Relaxed structures: SrPd2As2

In SrPd2As2, every Sr atom was replaced by Ca or Ba. Each began in the structure of SrPd2As2, and the atoms and the lattice relaxed within its symmetry.

BaPd2As2 (I4/mmm), relaxed in r2SCAN (VASP):
{"group": "I4/mmm", "cell": {"a": 4.494, "c": 10.591}, "sites": [["As", "4e", 0, 0, 0.3685], ["Ba", "2a", 0, 0, 0], ["Pd", "4d", 0, 0.5, 0.25]]}

CaPd2As2 (I4/mmm), held on the lattice of SrPd2As2, relaxed in r2SCAN (VASP):
{"group": "I4/mmm", "cell": {"a": 4.396, "c": 10.317}, "sites": [["As", "4e", 0, 0, 0.3776], ["Ca", "2a", 0, 0, 0], ["Pd", "4d", 0, 0.5, 0.25]]}

CaPd2As2 (I4/mmm), held on the lattice of SrPd2As2, relaxed in PBEsol (VASP):
{"group": "I4/mmm", "cell": {"a": 4.36, "c": 10.223}, "sites": [["As", "4e", 0, 0, 0.3765], ["Ca", "2a", 0, 0, 0], ["Pd", "4d", 0, 0.5, 0.25]]}
